Relaxed structures: SrAuSb

A uniaxial stress strained SrAuSb along [11-20]. Positive strain is tensile. Indices refer to the conventional cell of the ordered crystal (P-6m2). The atoms and the rest of the lattice relaxed, so that the only stress is the imposed one.

SrAuSb (P-6m2), -1.6% uniaxial strain along [11-20], relaxed in r2SCAN (our DFT code):
{"group": "Amm2", "cell": {"a": 13.337, "b": 4.632, "c": 8.208}, "sites": [["Au", "2b", 0.5, 0, 0.6625], ["Au", "4c", 0.1617, 0, 0.3366], ["Sb", "2b", 0.5, 0, 0.3322], ["Sb", "4c", 0.1717, 0, 0.6668], ["Sr", "2a", 0, 0, 0.0003], ["Sr", "4c", 0.3346, 0, 0.9991]]}

SrAuSb (P-6m2), -1.6% uniaxial strain along [11-20], relaxed in PBEsol (our DFT code):
{"group": "Amm2", "cell": {"a": 13.115, "b": 4.594, "c": 8.138}, "sites": [["Au", "2b", 0.5, 0, 0.6623], ["Au", "4c", 0.161, 0, 0.3367], ["Sb", "2b", 0.5, 0, 0.332], ["Sb", "4c", 0.1727, 0, 0.6669], ["Sr", "2a", 0, 0, 0.0006], ["Sr", "4c", 0.3346, 0, 0.999]]}

SrAuSb (P-6m2), -1.6% uniaxial strain along [11-20], relaxed in BEEF-vdW (VASP):
{"group": "Amm2", "cell": {"a": 13.419, "b": 4.725, "c": 8.377}, "sites": [["Au", "2b", 0.5, 0, 0.6631], ["Au", "4c", 0.1615, 0, 0.3362], ["Sb", "2b", 0.5, 0, 0.3329], ["Sb", "4c", 0.1722, 0, 0.6664], ["Sr", "2a", 0, 0, 0.0007], ["Sr", "4c", 0.3348, 0, 0.9991]]}

SrAuSb (P-6m2), -1.6% uniaxial strain along [11-20], relaxed in HSE06 (our DFT code):
{"group": "Amm2", "cell": {"a": 13.362, "b": 4.632, "c": 8.202}, "sites": [["Au", "2b", 0.5, 0, 0.6631], ["Au", "4c", 0.1631, 0, 0.3361], ["Sb", "2b", 0.5, 0, 0.3327], ["Sb", "4c", 0.1712, 0, 0.6665], ["Sr", "2a", 0, 0, 0.0003], ["Sr", "4c", 0.3344, 0, 0.9993]]}

SrAuSb (P-6m2), -0.8% uniaxial strain along [11-20], relaxed in r2SCAN (our DFT code):
{"group": "Amm2", "cell": {"a": 13.311, "b": 4.67, "c": 8.18}, "sites": [["Au", "2b", 0.5, 0, 0.6646], ["Au", "4c", 0.1619, 0, 0.3349], ["Sb", "2b", 0.5, 0, 0.3328], ["Sb", "4c", 0.1717, 0, 0.6667], ["Sr", "2a", 0, 0, 0.0001], ["Sr", "4c", 0.3347, 0, 0.9996]]}

SrAuSb (P-6m2), -0.8% uniaxial strain along [11-20], relaxed in PBEsol (our DFT code):
{"group": "Amm2", "cell": {"a": 13.077, "b": 4.631, "c": 8.112}, "sites": [["Au", "2b", 0.5, 0, 0.6646], ["Au", "4c", 0.1616, 0, 0.3349], ["Sb", "2b", 0.5, 0, 0.3328], ["Sb", "4c", 0.1726, 0, 0.6667], ["Sr", "2a", 0, 0, 0.0003], ["Sr", "4c", 0.3347, 0, 0.9995]]}

SrAuSb (P-6m2), -0.8% uniaxial strain along [11-20], relaxed in BEEF-vdW (VASP):
{"group": "Amm2", "cell": {"a": 13.399, "b": 4.763, "c": 8.346}, "sites": [["Au", "2b", 0.5, 0, 0.6649], ["Au", "4c", 0.1616, 0, 0.3347], ["Sb", "2b", 0.5, 0, 0.3331], ["Sb", "4c", 0.1722, 0, 0.6665], ["Sr", "2a", 0, 0, 0.0003], ["Sr", "4c", 0.3348, 0, 0.9996]]}

SrAuSb (P-6m2), -0.8% uniaxial strain along [11-20], relaxed in HSE06 (our DFT code):
{"group": "Amm2", "cell": {"a": 13.335, "b": 4.67, "c": 8.177}, "sites": [["Au", "2b", 0.5, 0, 0.6649], ["Au", "4c", 0.1633, 0, 0.3347], ["Sb", "2b", 0.5, 0, 0.3331], ["Sb", "4c", 0.1712, 0, 0.6666], ["Sr", "2a", 0, 0, 0.0001], ["Sr", "4c", 0.3345, 0, 0.9997]]}

SrAuSb (P-6m2), +0.8% uniaxial strain along [11-20], relaxed in r2SCAN (our DFT code):
{"group": "Amm2", "cell": {"a": 13.268, "b": 4.745, "c": 8.129}, "sites": [["Au", "2b", 0.5, 0, 0.3314], ["Au", "4c", 0.1622, 0, 0.6682], ["Sb", "2b", 0.5, 0, 0.6662], ["Sb", "4c", 0.1718, 0, 0.3334], ["Sr", "2a", 0, 0, 0.0001], ["Sr", "4c", 0.3348, 0, 0.9996]]}

SrAuSb (P-6m2), +0.8% uniaxial strain along [11-20], relaxed in PBEsol (our DFT code):
{"group": "Amm2", "cell": {"a": 13.022, "b": 4.706, "c": 8.06}, "sites": [["Au", "2b", 0.5, 0, 0.3314], ["Au", "4c", 0.1622, 0, 0.6682], ["Sb", "2b", 0.5, 0, 0.6661], ["Sb", "4c", 0.1726, 0, 0.3334], ["Sr", "2a", 0, 0, 0.0002], ["Sr", "4c", 0.3349, 0, 0.9996]]}

SrAuSb (P-6m2), +0.8% uniaxial strain along [11-20], relaxed in BEEF-vdW (VASP):
{"group": "Amm2", "cell": {"a": 13.367, "b": 4.84, "c": 8.288}, "sites": [["Au", "2b", 0.5, 0, 0.3317], ["Au", "4c", 0.1618, 0, 0.668], ["Sb", "2b", 0.5, 0, 0.6665], ["Sb", "4c", 0.1723, 0, 0.3332], ["Sr", "2a", 0, 0, 0.0003], ["Sr", "4c", 0.3348, 0, 0.9996]]}

SrAuSb (P-6m2), +0.8% uniaxial strain along [11-20], relaxed in HSE06 (our DFT code):
{"group": "Amm2", "cell": {"a": 13.29, "b": 4.745, "c": 8.13}, "sites": [["Au", "2b", 0.5, 0, 0.3317], ["Au", "4c", 0.1637, 0, 0.6679], ["Sb", "2b", 0.5, 0, 0.6664], ["Sb", "4c", 0.1713, 0, 0.3332], ["Sr", "2a", 0, 0, 0.0001], ["Sr", "4c", 0.3347, 0, 0.9997]]}

SrAuSb (P-6m2), +1.6% uniaxial strain along [11-20], relaxed in r2SCAN (our DFT code):
{"group": "Amm2", "cell": {"a": 13.249, "b": 4.783, "c": 8.104}, "sites": [["Au", "2b", 0.5, 0, 0.3296], ["Au", "4c", 0.1623, 0, 0.6696], ["Sb", "2b", 0.5, 0, 0.6657], ["Sb", "4c", 0.1718, 0, 0.3334], ["Sr", "2a", 0, 0, 0.0002], ["Sr", "4c", 0.3348, 0, 0.9992]]}

SrAuSb (P-6m2), +1.6% uniaxial strain along [11-20], relaxed in PBEsol (our DFT code):
{"group": "Amm2", "cell": {"a": 13.001, "b": 4.743, "c": 8.036}, "sites": [["Au", "2b", 0.5, 0, 0.3296], ["Au", "4c", 0.1624, 0, 0.6696], ["Sb", "2b", 0.5, 0, 0.6657], ["Sb", "4c", 0.1726, 0, 0.3335], ["Sr", "2a", 0, 0, 0.0003], ["Sr", "4c", 0.3349, 0, 0.9992]]}

SrAuSb (P-6m2), +1.6% uniaxial strain along [11-20], relaxed in BEEF-vdW (VASP):
{"group": "Amm2", "cell": {"a": 13.354, "b": 4.878, "c": 8.261}, "sites": [["Au", "2b", 0.5, 0, 0.3301], ["Au", "4c", 0.1619, 0, 0.6692], ["Sb", "2b", 0.5, 0, 0.6663], ["Sb", "4c", 0.1724, 0, 0.3331], ["Sr", "2a", 0, 0, 0.0005], ["Sr", "4c", 0.3349, 0, 0.9992]]}

SrAuSb (P-6m2), +1.6% uniaxial strain along [11-20], relaxed in HSE06 (our DFT code):
{"group": "Amm2", "cell": {"a": 13.273, "b": 4.783, "c": 8.107}, "sites": [["Au", "2b", 0.5, 0, 0.3302], ["Au", "4c", 0.1638, 0, 0.6691], ["Sb", "2b", 0.5, 0, 0.6662], ["Sb", "4c", 0.1714, 0, 0.3331], ["Sr", "2a", 0, 0, 0.0001], ["Sr", "4c", 0.3348, 0, 0.9994]]}

SrAuSb (P-6m2), +1.6% uniaxial strain along [11-20], other dimensions held, relaxed in r2SCAN (our DFT code):
{"group": "Amm2", "cell": {"a": 13.289, "b": 4.783, "c": 8.154}, "sites": [["Au", "2b", 0.5, 0, 0.3307], ["Au", "4c", 0.1625, 0, 0.6688], ["Sb", "2b", 0.5, 0, 0.666], ["Sb", "4c", 0.1717, 0, 0.3334], ["Sr", "2a", 0, 0, 0.0001], ["Sr", "4c", 0.3348, 0, 0.9994]]}

SrAuSb (P-6m2), +1.6% uniaxial strain along [11-20], other dimensions held, relaxed in PBEsol (our DFT code):
{"group": "Amm2", "cell": {"a": 13.047, "b": 4.743, "c": 8.086}, "sites": [["Au", "2b", 0.5, 0, 0.3307], ["Au", "4c", 0.1628, 0, 0.6688], ["Sb", "2b", 0.5, 0, 0.666], ["Sb", "4c", 0.1725, 0, 0.3334], ["Sr", "2a", 0, 0, 0.0001], ["Sr", "4c", 0.3349, 0, 0.9994]]}

SrAuSb (P-6m2), +1.6% uniaxial strain along [11-20], other dimensions held, relaxed in BEEF-vdW (VASP):
{"group": "Amm2", "cell": {"a": 13.382, "b": 4.878, "c": 8.317}, "sites": [["Au", "2b", 0.5, 0, 0.3311], ["Au", "4c", 0.1621, 0, 0.6685], ["Sb", "2b", 0.5, 0, 0.6664], ["Sb", "4c", 0.1723, 0, 0.3332], ["Sr", "2a", 0, 0, 0.0003], ["Sr", "4c", 0.3349, 0, 0.9995]]}

SrAuSb (P-6m2), +1.6% uniaxial strain along [11-20], other dimensions held, relaxed in HSE06 (our DFT code):
{"group": "Amm2", "cell": {"a": 13.311, "b": 4.783, "c": 8.153}, "sites": [["Au", "2b", 0.5, 0, 0.3311], ["Au", "4c", 0.1639, 0, 0.6685], ["Sb", "2b", 0.5, 0, 0.6664], ["Sb", "4c", 0.1713, 0, 0.3332], ["Sr", "2a", 0, 0, 0.0001], ["Sr", "4c", 0.3348, 0, 0.9996]]}
